Computed properties of EuCa2Ga4 (Immm)

This crystal was derived from SrCa2Ga4 (Immm) by replacing Sr by Eu.

How was it computed?
We optimised the atoms and lattice with plane-wave PBEsol in VASP, keeping the symmetry.

Computing times, on virtual CPUs of a shared Intel Xeon server
Method | k-points | One run
PBEsol (VASP) | 9×9×9 | 17 min on 16 CPUs
One run is the wall time to compute the 7-atom cell from scratch, at fixed geometry with those k-points, plus any analysis of its bands, orbitals and charges, which differs between methods.

PBEsol: Without U the 4f levels lie too near the Fermi level. The density of states is a broadened average over interpolated bands, and can be 20% or more from the value at the Fermi level itself. The spins were started parallel, and another order may lie lower.

Where are the atoms?
data_EuCa2Ga4
_symmetry_space_group_name_H-M 'Immm'
_symmetry_Int_Tables_number 71
_cell_length_a 3.89
_cell_length_b 4.365
_cell_length_c 19.267
_cell_angle_alpha 90
_cell_angle_beta 90
_cell_angle_gamma 90
loop_
_atom_site_label
_atom_site_fract_x
_atom_site_fract_y
_atom_site_fract_z
Ca1 0 0.5 0.1899
Ga1 0 0 0.434
Ga2 0.5 0 0.1393
Eu1 0 0 0

What does the calculation predict?
Formation energy (eV/atom): PBEsol gives −0.534
Spin moment per atom (μB): PBEsol gives 1.00
Volume per atom (Å³): PBEsol gives 23.37
Density of states at E_F (states/eV per atom): PBEsol gives 1.08

It has no band gap in PBEsol, and the states at the Fermi level are mainly Eu f. r2SCAN-L in the program VASP has no result, as it failed a test of convergence. The machine-learned potential SevenNet-0 has no result, as it relaxes the crystal to another structure.